Relaxed structures: CsRb2RhO4

A uniaxial stress strained CsRb2RhO4 along [001]. Positive strain is tensile. The atoms and the rest of the lattice relaxed, so that the only stress is the imposed one.

CsRb2RhO4 (I-4m2), -1% uniaxial strain along [001], spin-polarized, relaxed in HSE06 (VASP):
{"group": "I-4m2", "cell": {"a": 6.611, "c": 7.691}, "sites": [["Cs", "2a", 0, 0, 0], ["O", "8h", 0.1965, 0.3035, 0.25], ["Rb", "2b", 0, 0, 0.5], ["Rb", "2d", 0, 0.5, 0.75], ["Rh", "2c", 0, 0.5, 0.25]]}

CsRb2RhO4 (I-4m2), -1% uniaxial strain along [001], spin-polarized, relaxed in PBEsol (VASP):
{"group": "I-4m2", "cell": {"a": 6.558, "c": 7.431}, "sites": [["Cs", "2a", 0, 0, 0], ["O", "8h", 0.1997, 0.3003, 0.25], ["Rb", "2b", 0, 0, 0.5], ["Rb", "2d", 0, 0.5, 0.75], ["Rh", "2c", 0, 0.5, 0.25]]}

CsRb2RhO4 (I-4m2), -1% uniaxial strain along [001], spin-polarized, relaxed in r2SCAN (VASP):
{"group": "I-4m2", "cell": {"a": 6.617, "c": 7.52}, "sites": [["Cs", "2a", 0, 0, 0], ["O", "8h", 0.1984, 0.3016, 0.25], ["Rb", "2b", 0, 0, 0.5], ["Rb", "2d", 0, 0.5, 0.75], ["Rh", "2c", 0, 0.5, 0.25]]}

CsRb2RhO4 (I-4m2), -2% uniaxial strain along [001], spin-polarized, relaxed in HSE06 (VASP):
{"group": "I-4m2", "cell": {"a": 6.623, "c": 7.614}, "sites": [["Cs", "2a", 0, 0, 0], ["O", "8h", 0.1962, 0.3038, 0.25], ["Rb", "2b", 0, 0, 0.5], ["Rb", "2d", 0, 0.5, 0.75], ["Rh", "2c", 0, 0.5, 0.25]]}

CsRb2RhO4 (I-4m2), -2% uniaxial strain along [001], spin-polarized, relaxed in PBEsol (VASP):
{"group": "I-4m2", "cell": {"a": 6.569, "c": 7.356}, "sites": [["Cs", "2a", 0, 0, 0], ["O", "8h", 0.1994, 0.3006, 0.25], ["Rb", "2b", 0, 0, 0.5], ["Rb", "2d", 0, 0.5, 0.75], ["Rh", "2c", 0, 0.5, 0.25]]}

CsRb2RhO4 (I-4m2), -2% uniaxial strain along [001], spin-polarized, relaxed in r2SCAN (VASP):
{"group": "I-4m2", "cell": {"a": 6.629, "c": 7.444}, "sites": [["Cs", "2a", 0, 0, 0], ["O", "8h", 0.1981, 0.3019, 0.25], ["Rb", "2b", 0, 0, 0.5], ["Rb", "2d", 0, 0.5, 0.75], ["Rh", "2c", 0, 0.5, 0.25]]}

CsRb2RhO4 (I-4m2), -3% uniaxial strain along [001], spin-polarized, relaxed in HSE06 (VASP):
{"group": "I-4m2", "cell": {"a": 6.634, "c": 7.536}, "sites": [["Cs", "2a", 0, 0, 0], ["O", "8h", 0.1959, 0.3041, 0.25], ["Rb", "2b", 0, 0, 0.5], ["Rb", "2d", 0, 0.5, 0.75], ["Rh", "2c", 0, 0.5, 0.25]]}

CsRb2RhO4 (I-4m2), -3% uniaxial strain along [001], spin-polarized, relaxed in PBEsol (VASP):
{"group": "I-4m2", "cell": {"a": 6.58, "c": 7.281}, "sites": [["Cs", "2a", 0, 0, 0], ["O", "8h", 0.1991, 0.3009, 0.25], ["Rb", "2b", 0, 0, 0.5], ["Rb", "2d", 0, 0.5, 0.75], ["Rh", "2c", 0, 0.5, 0.25]]}

CsRb2RhO4 (I-4m2), -3% uniaxial strain along [001], spin-polarized, relaxed in r2SCAN (VASP):
{"group": "I-4m2", "cell": {"a": 6.641, "c": 7.368}, "sites": [["Cs", "2a", 0, 0, 0], ["O", "8h", 0.1977, 0.3023, 0.25], ["Rb", "2b", 0, 0, 0.5], ["Rb", "2d", 0, 0.5, 0.75], ["Rh", "2c", 0, 0.5, 0.25]]}

CsRb2RhO4 (I-4m2), -3% uniaxial strain along [001], other dimensions held, spin-polarized, relaxed in HSE06 (VASP):
{"group": "I-4m2", "cell": {"a": 6.601, "c": 7.536}, "sites": [["Cs", "2a", 0, 0, 0], ["O", "8h", 0.1967, 0.3033, 0.25], ["Rb", "2b", 0, 0, 0.5], ["Rb", "2d", 0, 0.5, 0.75], ["Rh", "2c", 0, 0.5, 0.25]]}

CsRb2RhO4 (I-4m2), -3% uniaxial strain along [001], other dimensions held, spin-polarized, relaxed in PBEsol (VASP):
{"group": "I-4m2", "cell": {"a": 6.548, "c": 7.281}, "sites": [["Cs", "2a", 0, 0, 0], ["O", "8h", 0.1999, 0.3001, 0.25], ["Rb", "2b", 0, 0, 0.5], ["Rb", "2d", 0, 0.5, 0.75], ["Rh", "2c", 0, 0.5, 0.25]]}

CsRb2RhO4 (I-4m2), -3% uniaxial strain along [001], other dimensions held, spin-polarized, relaxed in r2SCAN (VASP):
{"group": "I-4m2", "cell": {"a": 6.606, "c": 7.368}, "sites": [["Cs", "2a", 0, 0, 0], ["O", "8h", 0.1986, 0.3014, 0.25], ["Rb", "2b", 0, 0, 0.5], ["Rb", "2d", 0, 0.5, 0.75], ["Rh", "2c", 0, 0.5, 0.25]]}
